Relaxed structures: GeSbTe3

Hydrostatic pressure was applied to GeSbTe3. The atoms and the lattice relaxed at each pressure.

GeSbTe3 (P21/m), relaxed in rVV10 (our DFT code):
{"group": "P2_1/m", "cell": {"a": 7.27, "b": 4.23, "c": 10.383, "beta": 90.57}, "sites": [["Ge", "2e", 0.0831, 0.25, 0.7878], ["Sb", "2e", 0.4178, 0.25, 0.1798], ["Te", "2e", 0.0832, 0.25, 0.3572], ["Te", "2e", 0.2332, 0.75, 0.9972], ["Te", "2e", 0.4106, 0.25, 0.6418]]}

GeSbTe3 (P21/m), relaxed in LDA (CP2K):
{"group": "P2_1/m", "cell": {"a": 7.073, "b": 4.097, "c": 10.034, "beta": 90.65}, "sites": [["Ge", "2e", 0.0825, 0.25, 0.7952], ["Sb", "2e", 0.4181, 0.25, 0.1809], ["Te", "2e", 0.0801, 0.25, 0.3562], ["Te", "2e", 0.2307, 0.75, 0.9954], ["Te", "2e", 0.4052, 0.25, 0.6411]]}

GeSbTe3 (P21/m), at 0.5 GPa, relaxed in r2SCAN+rVV10 (our DFT code):
{"group": "P2_1/m", "cell": {"a": 7.04, "b": 4.101, "c": 10.339, "beta": 90.68}, "sites": [["Ge", "2e", 0.0889, 0.75, 0.2065], ["Sb", "2e", 0.4124, 0.75, 0.823], ["Te", "2e", 0.0707, 0.75, 0.6485], ["Te", "2e", 0.2312, 0.25, 0.0037], ["Te", "2e", 0.4194, 0.75, 0.3525]]}

GeSbTe3 (P21/m), at 0.5 GPa, relaxed in rVV10 (our DFT code):
{"group": "P2_1/m", "cell": {"a": 7.22, "b": 4.225, "c": 10.324, "beta": 90.36}, "sites": [["Ge", "2e", 0.0851, 0.25, 0.7879], ["Sb", "2e", 0.4158, 0.25, 0.1802], ["Te", "2e", 0.08, 0.25, 0.3586], ["Te", "2e", 0.2319, 0.75, 0.9967], ["Te", "2e", 0.4142, 0.25, 0.6405]]}

GeSbTe3 (P21/m), at 1 GPa, relaxed in r2SCAN+rVV10 (our DFT code):
{"group": "P2_1/m", "cell": {"a": 7.026, "b": 4.089, "c": 10.256, "beta": 90.25}, "sites": [["Ge", "2e", 0.0874, 0.75, 0.2063], ["Sb", "2e", 0.4139, 0.75, 0.822], ["Te", "2e", 0.0738, 0.75, 0.647], ["Te", "2e", 0.2309, 0.25, 0.004], ["Te", "2e", 0.416, 0.75, 0.3545]]}

GeSbTe3 (P21/m), at 1 GPa, relaxed in rVV10 (our DFT code):
{"group": "P2_1/m", "cell": {"a": 7.201, "b": 4.206, "c": 10.263, "beta": 90.48}, "sites": [["Ge", "2e", 0.0845, 0.25, 0.7883], ["Sb", "2e", 0.4163, 0.25, 0.1808], ["Te", "2e", 0.0809, 0.25, 0.3597], ["Te", "2e", 0.2315, 0.75, 0.9963], ["Te", "2e", 0.4128, 0.25, 0.6392]]}

GeSbTe3 (P21/m), at 2 GPa, relaxed in r2SCAN+rVV10 (our DFT code):
{"group": "P2_1/m", "cell": {"a": 7.015, "b": 4.062, "c": 10.1, "beta": 90.32}, "sites": [["Ge", "2e", 0.0846, 0.25, 0.7946], ["Sb", "2e", 0.4162, 0.25, 0.1802], ["Te", "2e", 0.078, 0.25, 0.3556], ["Te", "2e", 0.2307, 0.75, 0.9955], ["Te", "2e", 0.4098, 0.25, 0.6418]]}

GeSbTe3 (P21/m), at 2 GPa, relaxed in rVV10 (our DFT code):
{"group": "P2_1/m", "cell": {"a": 7.146, "b": 4.178, "c": 10.171, "beta": 90.47}, "sites": [["Ge", "2e", 0.0849, 0.25, 0.7889], ["Sb", "2e", 0.4158, 0.25, 0.1815], ["Te", "2e", 0.0801, 0.25, 0.3616], ["Te", "2e", 0.2302, 0.75, 0.9956], ["Te", "2e", 0.4132, 0.25, 0.6371]]}

GeSbTe3 (P21/m), at 2 GPa, relaxed in LDA (CP2K):
{"group": "P2_1/m", "cell": {"a": 6.993, "b": 4.041, "c": 9.87, "beta": 90.53}, "sites": [["Ge", "2e", 0.0826, 0.25, 0.7955], ["Sb", "2e", 0.4177, 0.25, 0.1827], ["Te", "2e", 0.0792, 0.25, 0.3602], ["Te", "2e", 0.2293, 0.75, 0.9947], ["Te", "2e", 0.4053, 0.25, 0.6365]]}
